Tetragonal BePbZn2S4 from first principles

This crystal was built from MgHgZn2S4 (I-42m) by replacing Mg by Be, then replacing Hg by Pb.

Structure relaxed by HSE06 in our DFT code. Relaxed separately: r2SCAN (our DFT code) and the hybrid B3LYP+SOC (our DFT code).

Computing times, on virtual CPUs of a shared AMD EPYC server
Method | k-points | One run
HSE06 (our DFT code) | 6×6×6 | 70 s on 4 CPUs
r2SCAN (our DFT code) | 6×6×6 | 50 s on 1 CPU
GLLB-SC (GPAW) | 6×6×6 | not given
B3LYP+SOC (our DFT code) | 3×3×3 | 4.3 min on 2 CPUs
One run is the wall time to compute the 8-atom cell from scratch, at fixed geometry with those k-points, plus any analysis of its bands, orbitals and charges, which differs between methods. Semilocal runs correct the energies, forces and stresses of B3LYP+SOC (our DFT code) for a coarse k-mesh, and a single run's time leaves them out.

The B3LYP+SOC k-mesh misses a band edge, which was reached by a step of 0.32 eV along the r2SCAN bands. The formation energy's elemental references include the S8 molecule. B3LYP is a global hybrid with parameters that were fitted to molecules.

Band gap (eV): HSE06 gives 1.73, r2SCAN gives 1.37, B3LYP+SOC gives 2.16
Formation energy (eV/atom): HSE06 gives −0.785, r2SCAN gives −0.835
Volume per atom (Å³): HSE06 gives 21.02, r2SCAN gives 20.80, B3LYP+SOC gives 21.98
Bulk modulus (GPa): B3LYP+SOC gives 59
Harmonic-mean electron mass (m_e): r2SCAN gives 0.753
Harmonic-mean hole mass (m_e): r2SCAN gives 0.53

In HSE06 the gap is indirect. GLLB-SC in the program GPAW disagrees on the harmonic-mean electron mass, giving 0.309 m_e. All-electron LDA in the program FLEUR disagrees on the harmonic-mean electron mass, giving 0.340 m_e.

At 0 K, HSE06 finds no imaginary vibration at the zone centre, though PBEsol in our DFT code finds almost no stiffness against one strain.

The crystal is tetragonal (I-42m). Its primitive cell in POSCAR format:
BePbZn2S4
1.0
-2.9057 2.9057 4.9793
2.9057 -2.9057 4.9793
2.9057 2.9057 -4.9793
Be S Zn Pb
1 4 2 1
Direct
0 0 0
0.9346 0.3335 0
0.6665 0.6665 0.6011
0.3335 0.9346 0
0.0654 0.0654 0.3989
0.25 0.75 0.5
0.75 0.25 0.5
0.5 0.5 0

Be has 4 S at 2.11 Å; Zn has 4 S at 2.39 Å; Pb has 4 S at 2.81 Å.